Nb2WRuC4 (P3m1)

Nb2WRuC4 was built from Nb2WMoC4 (P3m1; itself made from MoC by substitution) by replacing Mo by Ru.

Method
r2SCAN: meta-GGA DFT (our DFT code), gave the structure
PBEsol: plane-wave DFT (our DFT code), relaxed for itself

Computing times, on virtual CPUs of a shared AMD EPYC server
Method | k-points | One run
r2SCAN (our DFT code) | 14×14×3 | 53 s on 1 CPU
PBEsol (our DFT code) | 14×14×3 | 31 s on 1 CPU
r2SCAN-L (VASP) | 14×14×3 | not given
r2SCAN+SOC (our DFT code) | 14×14×3 | 96 s on 1 CPU
HSE06 (our DFT code) | 11×11×3 | 52 s on 4 CPUs
One run is the wall time to compute the 8-atom cell from scratch, at fixed geometry with those k-points, plus any analysis of its bands, orbitals and charges, which differs between methods.

The formation energy's elemental references include diamond-cubic C. The resistivity is only the part that phonons cause in a perfect, ordered crystal, by the Boltzmann equation with harmonic phonons and no thermal expansion. In tests, half of 74 compounds measured 1.1 to 2 times r2SCAN's value, or 1.2 to 2.1 times PBEsol's, in part from their defects. A quarter measured more, carbides often several times as much, and a few about a third less than was computed. Spin-orbit coupling is left out, and can matter with W: in tests with Ta, W, Re, Ir and Pt, leaving it out put the resistivity 4 to 36% low. The mean over directions is the inverse of the mean conductivity, and is near a polycrystal's value.

Structure
The crystal is trigonal (P3m1). Its primitive cell in fractional coordinates:
a, b, c = 2.966, 2.966, 11.352 Å; α, β, γ = 90°, 90°, 120°
C 0.3333 0.6667 0.1257
C 0.3333 0.6667 0.3913
C 0.3333 0.6667 0.629
C 0.3333 0.6667 0.864
Nb 0 0 0.997
Nb 0 0 0.2501
Ru 0 0 0.4996
W 0 0 0.7432

Properties
Property | r2SCAN | PBEsol
Formation energy (eV/atom) | −0.053 | −0.042
Volume per atom (Å³) | 10.81 | 10.60
Resistivity from phonons at 300 K (mean over directions), in μΩ cm | 36.1 | 33.6
Bulk modulus (GPa) | n/a | 329

It has no band gap in r2SCAN, and the states at the Fermi level are mainly Nb d, Ru d and C p. It has none in HSE06 either.

Stability
At 0 K, r2SCAN finds no imaginary vibration in a supercell of 400 atoms.